Relaxed structures: Ag3NO3Se

In Ag3NO3Se, one Ag atom in 12 was replaced by Mn, Co or Au. All runs used one cell of 32 atoms, in which the atoms and the lattice relaxed.

Ag3NO3Se (R3c), relaxed in vdW-DF3-opt2 (Quantum ESPRESSO):
{"group": "R3c", "cell": {"a": 8.429, "c": 11.591}, "sites": [["Ag", "18b", 0.1332, 0.4052, 0.6638], ["N", "6a", 0, 0, 0.4313], ["O", "18b", 0.1955, 0.4548, 0.3916], ["Se", "6a", 0, 0, 0.2799]]}

Mn substituting for Ag in Ag3NO3Se (R3c), 1 in 12, spin-polarized, relaxed in r2SCAN (our DFT code):
32
Lattice="4.257 7.2931 0.1475 4.3034 -7.3205 0.1243 -4.5493 2.4342 -7.6789" pbc="T T T"
Ag -0.913 -3.023 -7.56
Se -0.302 4.875 -6.826
N 3.975 2.355 -6.513
O 1.019 3.972 -6.279
O -1.691 4.166 -6.185
O -0.173 6.341 -5.931
Ag 0.954 -1.656 -5.843
Ag 0.486 1.922 -5.757
Ag 2.064 6.899 -5.598
N -0.15 0.027 -4.999
Se 4.126 2.277 -4.785
O 5.624 1.716 -4.245
O 3.905 3.778 -4.064
O 3.015 1.225 -4.049
Mn 3.171 -0.808 -3.891
Ag 1.841 4.502 -3.789
Ag 2.866 -4.1 -3.587
Se -0.023 0.046 -3.274
N 4.119 -2.369 -2.944
O 1.329 -0.916 -2.787
O 0.221 1.56 -2.568
O 2.885 6.703 -2.356
Ag 5.671 1.041 -1.659
Ag 2.196 2.137 -1.658
Ag 4.987 4.434 -1.656
Se 4.215 -2.339 -1.216
N 4.217 2.565 -0.857
O 5.7 -2.884 -0.637
O 3.981 -0.771 -0.641
O 3.059 -3.333 -0.495
Ag 1.909 -0.369 0.008
Ag 7.206 -1.507 0.226

Mn substituting for Ag in Ag3NO3Se (R3c), 1 in 12, spin-polarized, relaxed in PBEsol (our DFT code):
32
Lattice="4.1717 7.2187 0.1912 4.2551 -7.2666 0.0977 -4.4979 2.3876 -7.7359" pbc="T T T"
Ag -0.834 -3.02 -7.576
Ag 2.588 0.903 -7.486
Se -0.319 4.816 -6.878
N 3.894 2.289 -6.585
O 0.958 3.816 -6.353
O -1.766 4.15 -6.283
O -0.131 6.25 -5.872
Ag 0.991 -1.586 -5.834
Ag 0.384 1.841 -5.813
Ag 1.998 6.768 -5.515
N -0.186 -0.016 -5.038
Se 4.042 2.217 -4.823
O 1.407 -5.489 -4.472
O 2.972 1.109 -4.075
O 3.748 3.728 -4.118
Mn 3.114 -0.883 -3.932
Ag 1.716 4.346 -3.812
Ag 2.8 -4.04 -3.632
Se -0.029 0.057 -3.279
N 4.037 -2.404 -2.975
O 1.316 -0.968 -2.8
O 0.291 1.592 -2.619
O 2.754 6.729 -2.293
Ag 2.194 2.096 -1.671
Ag 5.616 1.102 -1.633
Ag 4.887 4.384 -1.638
Se 4.163 -2.359 -1.216
N 4.16 2.541 -0.892
O 5.693 -2.853 -0.663
O 3.877 -0.774 -0.675
O 3.048 -3.389 -0.449
Ag 1.861 -0.409 0

Mn substituting for Ag in Ag3NO3Se (R3c), 1 in 12, spin-polarized, relaxed in r2SCAN+rVV10 (our DFT code):
32
Lattice="4.2208 7.2241 0.1372 4.2888 -7.2644 0.1337 -4.5276 2.4304 -7.6058" pbc="T T T"
Se -0.31 4.838 -6.762
N 3.944 2.347 -6.454
O 1.042 3.983 -6.207
O -1.674 4.096 -6.103
O -0.215 6.321 -5.891
Ag 0.945 -1.668 -5.802
Ag 0.53 1.926 -5.69
Ag 2.038 6.859 -5.587
N -0.14 0.031 -4.965
Se 4.098 2.269 -4.731
O 5.577 1.658 -4.188
O 2.953 1.251 -3.994
O 3.923 3.776 -4.008
Mn 3.144 -0.78 -3.85
Ag 1.85 4.494 -3.763
Ag 2.866 -4.078 -3.548
Se -0.036 0.04 -3.244
N 4.108 -2.331 -2.922
O 1.332 -0.887 -2.733
O 0.168 1.558 -2.526
O 2.844 6.596 -2.346
Ag 5.618 0.995 -1.661
Ag 2.156 2.116 -1.644
Ag 4.966 4.387 -1.639
Se 4.195 -2.317 -1.198
N 4.177 2.52 -0.863
O 5.662 -2.901 -0.609
O 3.988 -0.753 -0.601
O 3.013 -3.297 -0.496
Ag 1.9 -0.36 -0.004
Ag 3.607 -5.42 0.092
Ag 7.182 -1.535 0.226

Mn substituting for Ag in Ag3NO3Se (R3c), 1 in 12, spin-polarized, relaxed in HSE06 (our DFT code):
32
Lattice="4.3132 7.4076 0.1339 4.3312 -7.4188 0.1266 -4.5759 2.4692 -7.7798" pbc="T T T"
Ag -0.916 -3.075 -7.599
Se -0.282 4.961 -6.922
N 4.035 2.387 -6.59
O 0.964 3.975 -6.397
O -1.706 4.329 -6.324
O -0.088 6.383 -6.011
Ag 0.968 -1.605 -5.909
Ag 0.418 1.938 -5.841
Ag 2.129 7.007 -5.629
N -0.143 0.046 -5.023
Se 4.176 2.307 -4.874
O 5.689 1.834 -4.344
O 3.132 1.201 -4.163
O 3.865 3.774 -4.158
Mn 3.235 -0.832 -3.936
Ag 1.813 4.507 -3.843
Ag 2.89 -4.124 -3.649
Se 0.018 0.069 -3.31
N 4.146 -2.419 -2.959
O 1.318 -0.943 -2.867
O 0.338 1.565 -2.65
O 2.98 6.912 -2.393
Ag 5.719 1.097 -1.678
Ag 2.292 2.186 -1.69
Ag 5.031 4.515 -1.688
Se 4.243 -2.383 -1.24
N 4.295 2.643 -0.841
O 5.743 -2.846 -0.68
O 3.951 -0.831 -0.693
O 3.142 -3.405 -0.516
Ag 1.917 -0.392 0.046
Ag 7.257 -1.469 0.214

Co substituting for Ag in Ag3NO3Se (R3c), 1 in 12, spin-polarized, relaxed in r2SCAN (our DFT code):
32
Lattice="4.2575 7.2575 0.1618 4.2856 -7.275 0.1472 -4.569 2.421 -7.6759" pbc="T T T"
Ag -0.948 -3.022 -7.546
Ag 2.621 0.898 -7.415
Se -0.35 4.857 -6.784
N 3.908 2.323 -6.435
O 1 3.99 -6.241
O -1.72 4.071 -6.2
Ag 0.902 -1.691 -5.828
Ag 0.483 1.925 -5.759
O -0.292 6.307 -5.842
Ag 2.013 6.87 -5.596
N -0.177 0.035 -5.017
Se 4.105 2.225 -4.712
O 5.628 1.704 -4.204
O 3.879 3.716 -3.975
O 3.03 1.149 -3.935
Co 3.157 -0.808 -3.822
Ag 1.838 4.52 -3.791
Ag 2.861 -4.028 -3.589
Se -0.008 0.057 -3.301
N 4.093 -2.266 -2.952
O 1.366 -0.911 -2.837
O 0.224 1.574 -2.593
O 2.927 6.664 -2.336
Ag 5.663 1.059 -1.636
Ag 2.191 2.131 -1.634
Ag 4.995 4.445 -1.619
Se 4.187 -2.285 -1.207
N 4.205 2.589 -0.814
O 5.676 -2.844 -0.67
O 3.957 -0.734 -0.598
O 3.043 -3.304 -0.5
Ag 1.859 -0.367 0

Co substituting for Ag in Ag3NO3Se (R3c), 1 in 12, spin-polarized, relaxed in PBEsol (our DFT code):
32
Lattice="4.1593 7.1414 0.1538 4.2385 -7.1877 0.0811 -4.431 2.3728 -7.7301" pbc="T T T"
Ag -0.785 -2.97 -7.525
Ag 2.605 0.885 -7.511
Se -0.269 4.775 -6.916
N 3.914 2.252 -6.606
O 0.995 3.762 -6.384
O -1.731 4.06 -6.433
Ag 1.062 -1.6 -5.776
Ag 0.404 1.803 -5.835
O -0.138 6.178 -5.839
Ag 1.992 6.681 -5.505
N -0.167 -0.036 -5.028
Se 4.04 2.156 -4.846
O 1.442 -5.402 -4.473
O 3.004 1.013 -4.091
O 3.732 3.659 -4.131
Co 3.134 -0.908 -3.972
Ag 1.72 4.292 -3.826
Ag 2.771 -3.849 -3.747
Se 0.025 0.085 -3.285
N 4.045 -2.274 -3.072
O 1.381 -0.91 -2.808
O 0.327 1.639 -2.685
O 2.811 6.685 -2.31
Ag 5.645 1.115 -1.676
Ag 2.249 2.081 -1.746
Ag 4.906 4.407 -1.627
Se 4.135 -2.324 -1.261
N 4.192 2.544 -0.933
O 5.674 -2.821 -0.746
O 3.855 -0.769 -0.653
O 3.038 -3.379 -0.486
Ag 1.829 -0.439 0.008

Co substituting for Ag in Ag3NO3Se (R3c), 1 in 12, spin-polarized, relaxed in r2SCAN+rVV10 (our DFT code):
32
Lattice="4.2224 7.193 0.1516 4.2669 -7.2205 0.1574 -4.5456 2.417 -7.6064" pbc="T T T"
Ag 2.617 0.871 -7.344
Se -0.357 4.822 -6.722
N 3.874 2.318 -6.377
O 1.024 4.006 -6.172
O -1.699 4.003 -6.121
Ag 0.888 -1.705 -5.791
O -0.335 6.289 -5.803
Ag 0.53 1.934 -5.691
Ag 1.99 6.827 -5.592
N -0.167 0.041 -4.988
Se 4.079 2.219 -4.66
O 5.587 1.653 -4.154
O 2.976 1.173 -3.879
O 3.898 3.718 -3.923
Co 3.127 -0.78 -3.779
Ag 1.849 4.508 -3.764
Ag 2.859 -4.003 -3.542
Se -0.024 0.053 -3.275
N 4.083 -2.228 -2.926
O 1.363 -0.885 -2.784
O 0.169 1.574 -2.551
O 2.882 6.566 -2.332
Ag 5.605 1.019 -1.641
Ag 2.146 2.11 -1.615
Ag 4.966 4.4 -1.605
Se 4.167 -2.261 -1.186
N 4.161 2.549 -0.819
O 5.639 -2.858 -0.639
O 3.962 -0.714 -0.558
O 2.999 -3.268 -0.497
Ag 1.845 -0.363 -0.018
Ag 3.593 -5.412 0.093

Co substituting for Ag in Ag3NO3Se (R3c), 1 in 12, spin-polarized, relaxed in HSE06 (our DFT code):
32
Lattice="4.3234 7.3894 0.1649 4.302 -7.3783 0.1652 -4.6201 2.4524 -7.7756" pbc="T T T"
Ag -1.03 -3.099 -7.59
Se -0.358 4.947 -6.853
N 3.956 2.337 -6.464
O 0.939 4.011 -6.347
O -1.744 4.231 -6.262
Ag 0.837 -1.668 -5.935
O -0.225 6.363 -5.918
Ag 0.414 1.959 -5.823
Ag 2.109 6.983 -5.639
N -0.16 0.069 -5.034
Se 4.147 2.239 -4.757
O 5.674 1.785 -4.252
O 3.12 1.138 -3.998
O 3.847 3.699 -4.025
Co 3.191 -0.827 -3.875
Ag 1.823 4.55 -3.845
Ag 2.885 -4.089 -3.611
Se 0.03 0.065 -3.331
N 4.114 -2.307 -2.954
O 1.352 -0.948 -2.924
O 0.319 1.555 -2.637
O 3.038 6.841 -2.362
Ag 5.686 1.119 -1.646
Ag 2.242 2.21 -1.617
Ag 5.048 4.518 -1.64
Se 4.201 -2.286 -1.227
N 4.25 2.681 -0.767
O 5.694 -2.779 -0.685
O 3.939 -0.736 -0.664
O 3.087 -3.305 -0.521
Ag 1.894 -0.341 0.064
Ag 7.244 -1.475 0.274

Au substituting for Ag in Ag3NO3Se (R3c), 1 in 12, relaxed in r2SCAN (our DFT code):
32
Lattice="4.3662 7.2888 -0.0828 4.1814 -7.182 -0.1007 -4.0689 2.3488 -7.696" pbc="T T T"
Ag -0.476 -2.928 -7.775
Ag 3.063 0.998 -7.837
Ag -2.142 1.948 -7.66
Se 0.247 4.792 -7.201
N 4.445 2.463 -7.044
O 0.569 6.348 -6.678
O -1.225 4.316 -6.551
O 1.406 3.805 -6.5
Ag 2.538 6.793 -5.872
Ag 1.596 -1.407 -5.763
Ag 0.735 1.869 -5.752
Se 4.446 2.479 -5.323
N 0.119 -0.044 -4.981
O 3.272 1.413 -4.7
O 4.069 3.967 -4.67
O 1.552 -5.269 -4.597
Ag 2.939 -3.703 -3.979
Au 3.843 -0.413 -3.902
Ag 2.079 4.416 -3.858
Se 0.063 -0.041 -3.253
N 4.306 -2.234 -3.155
O 2.948 6.72 -2.756
O 0.319 1.496 -2.626
O 1.196 -1.041 -2.542
Ag 5.725 0.975 -2.036
Ag 2.353 1.925 -1.989
Ag 4.886 4.274 -2.025
Se 4.245 -2.301 -1.396
N 4.31 2.365 -1.23
O 3.043 -3.352 -0.903
O 5.693 -2.877 -0.798
O 3.957 -0.835 -0.659

Au substituting for Ag in Ag3NO3Se (R3c), 1 in 12, relaxed in PBEsol (our DFT code):
32
Lattice="4.3267 7.2153 -0.1087 4.12 -7.0952 -0.1053 -3.9905 2.327 -7.7435" pbc="T T T"
Ag 3.051 1.056 -7.903
Ag -0.416 -2.895 -7.828
Ag -2.107 1.901 -7.681
Se 0.274 4.745 -7.254
N 4.426 2.461 -7.125
O 0.64 6.302 -6.722
O -1.234 4.305 -6.632
O 1.401 3.708 -6.549
Ag 2.576 6.707 -5.941
Ag 1.601 -1.367 -5.795
Ag 0.699 1.844 -5.787
Se 4.413 2.479 -5.377
N 0.143 -0.042 -5.033
O 3.239 1.384 -4.768
O 3.996 3.974 -4.732
O 1.577 -5.168 -4.62
Ag 2.912 -3.613 -4.02
Au 3.817 -0.399 -3.946
Ag 2.068 4.357 -3.869
Se 0.079 -0.04 -3.28
N 4.274 -2.205 -3.209
O 2.893 6.686 -2.822
O 0.382 1.5 -2.655
O 1.186 -1.09 -2.57
Ag 5.665 0.986 -2.055
Ag 2.371 1.893 -2.015
Ag 4.797 4.232 -2.034
Se 4.198 -2.267 -1.421
N 4.279 2.348 -1.262
O 3.018 -3.368 -0.944
O 5.673 -2.79 -0.808
O 3.847 -0.796 -0.691

Au substituting for Ag in Ag3NO3Se (R3c), 1 in 12, relaxed in vdW-DF3-opt2 (Quantum ESPRESSO):
32
Lattice="4.3596 7.2707 -0.1019 4.1542 -7.1513 -0.0996 -4.0333 2.3453 -7.7042" pbc="T T T"
Ag 3.071 1.022 -7.865
Ag -0.462 -2.9 -7.777
Ag -2.113 1.946 -7.661
Se 0.268 4.785 -7.214
N 4.448 2.476 -7.093
O 0.589 6.356 -6.679
O -1.225 4.295 -6.577
O 1.437 3.783 -6.512
Ag 2.559 6.78 -5.905
Ag 1.594 -1.407 -5.772
Ag 0.74 1.874 -5.757
Se 4.442 2.489 -5.342
N 0.136 -0.036 -5.013
O 3.239 1.42 -4.723
O 4.069 3.998 -4.687
O 1.566 -5.258 -4.592
Ag 2.927 -3.686 -3.986
Au 3.823 -0.401 -3.924
Ag 2.089 4.399 -3.865
Se 0.074 -0.037 -3.256
N 4.295 -2.23 -3.195
O 2.933 6.697 -2.784
O 0.329 1.517 -2.624
O 1.216 -1.052 -2.541
Ag 5.708 0.976 -2.047
Ag 2.356 1.932 -2.005
Ag 4.87 4.275 -2.033
Se 4.229 -2.285 -1.399
N 4.305 2.37 -1.265
O 3.011 -3.344 -0.904
O 5.694 -2.863 -0.793
O 3.935 -0.798 -0.665

Au substituting for Ag in Ag3NO3Se (R3c), 1 in 12, relaxed in r2SCAN+rVV10 (our DFT code):
32
Lattice="4.3506 7.2436 -0.0973 4.1363 -7.1193 -0.1065 -4.0141 2.3267 -7.5747" pbc="T T T"
Ag -0.491 -2.886 -7.661
Ag -2.075 1.961 -7.553
Se 0.275 4.762 -7.102
N 4.441 2.458 -6.979
O 0.545 6.327 -6.573
O 1.468 3.815 -6.399
O -1.178 4.234 -6.444
Ag 2.531 6.777 -5.817
Ag 1.582 -1.426 -5.69
Ag 0.782 1.873 -5.669
Se 4.439 2.471 -5.262
N 0.132 -0.035 -4.923
O 3.23 1.443 -4.636
O 4.104 3.971 -4.606
O 1.542 -5.277 -4.512
Ag 2.935 -3.702 -3.939
Au 3.795 -0.394 -3.864
Ag 2.094 4.392 -3.823
Se 0.069 -0.039 -3.2
N 4.278 -2.212 -3.13
O 2.955 6.623 -2.718
O 0.267 1.505 -2.565
O 1.23 -1.001 -2.48
Ag 5.688 0.952 -2.027
Ag 2.318 1.945 -1.99
Ag 4.888 4.256 -2.031
Se 4.214 -2.273 -1.375
N 4.283 2.357 -1.248
O 2.973 -3.273 -0.868
O 5.64 -2.904 -0.776
O 3.985 -0.795 -0.639
Ag 7.089 -1.348 -0.189

Au substituting for Ag in Ag3NO3Se (R3c), 1 in 12, relaxed in HSE06 (our DFT code):
32
Lattice="4.39 7.3764 -0.0385 4.2823 -7.3152 -0.062 -4.2207 2.4055 -7.8993" pbc="T T T"
Ag -0.417 -3.008 -7.926
Ag 2.998 1.082 -7.927
Ag -2.335 1.889 -7.836
Se 0.147 4.869 -7.343
N 4.426 2.466 -7.094
O 0.61 6.375 -6.825
O 1.205 3.781 -6.67
O -1.347 4.536 -6.701
Ag 1.586 -1.325 -5.868
Ag 0.562 1.87 -5.877
Ag 2.527 6.808 -5.912
Se 4.437 2.483 -5.38
N 0.056 -0.046 -5.051
O 3.376 1.331 -4.768
O 1.545 -5.216 -4.718
O 3.937 3.926 -4.748
Ag 2.917 -3.682 -4.003
Au 3.942 -0.464 -3.923
Ag 1.978 4.426 -3.924
Se 0.038 -0.04 -3.329
N 4.345 -2.286 -3.149
O 2.93 6.951 -2.769
O 1.091 -1.138 -2.673
O 0.451 1.449 -2.719
Ag 5.783 1.058 -2.026
Ag 2.439 1.852 -1.963
Ag 4.845 4.309 -1.99
Se 4.317 -2.365 -1.403
N 4.348 2.397 -1.161
O 3.244 -3.527 -0.92
O 5.807 -2.784 -0.821
O 3.883 -0.944 -0.682
